Computed properties of ZrCoAs (F-43m)

ZrCoAs was built from ZrCoBi (F-43m) by replacing Bi by As.

PBE: plane-wave DFT (Quantum ESPRESSO), gave the structure
G0W0@PBEsol: many-body GW (VASP), at the PBE geometry
PET-OMat-S: machine-learned potential, relaxed for itself
r2SCAN: meta-GGA DFT (GPAW), relaxed for itself

Computing times, on virtual CPUs of a shared Intel Xeon (Granite Rapids) server
Method | k-points | One run
PBE (Quantum ESPRESSO) | 8×8×8 | 65 s on 1 CPU
r2SCAN (GPAW) | 8×8×8 | not given
HSE03 (our DFT code) | 4×4×4 | not given
G0W0@PBEsol (VASP) | 4×4×4 | not given
PET-OMat-S | n/a | under 1 s on 1 CPU
One run is the wall time to compute the 3-atom cell from scratch, at fixed geometry with those k-points, plus any analysis of its bands, orbitals and charges, which differs between methods.

The G0W0@PBEsol gap is rough, as its k-mesh is coarse. The properties listed below are for a state with no moment on Co.

Property | Method and value
Band gap (eV) | PBE gives 1.22, G0W0@PBEsol gives 1.40, r2SCAN gives 1.38
Formation energy (eV/atom) | PBE gives −0.851, PET-OMat-S gives −0.877, r2SCAN gives −0.916
Volume per atom (Å³) | PBE gives 16.60, PET-OMat-S gives 16.57, r2SCAN gives 16.30
Bulk modulus (GPa) | PBE gives 152, PET-OMat-S gives 133, r2SCAN gives 165
Harmonic-mean hole mass (m_e) | PBE gives 1.23, r2SCAN gives 1.17
Shear modulus (GPa) | PBE gives 82, PET-OMat-S gives 83, r2SCAN gives 91
Debye temperature from elasticity (K) | PBE gives 429, PET-OMat-S gives 431, r2SCAN gives 450
Highest TO phonon at Γ (cm⁻¹) | PBE gives 245, PET-OMat-S gives 246, r2SCAN gives 253

In PBE the gap is indirect; the valence edge is mainly Co d; the conduction edge is mainly Co d.

At 0 K, PBE finds no imaginary vibration at the zone centre.

The crystal is cubic (F-43m). Its primitive cell in fractional coordinates:
a, b, c = 4.129, 4.129, 4.129 Å; α, β, γ = 60°, 60°, 60°
Co 0.75 0.75 0.75
Zr 0 0 0
As 0.5 0.5 0.5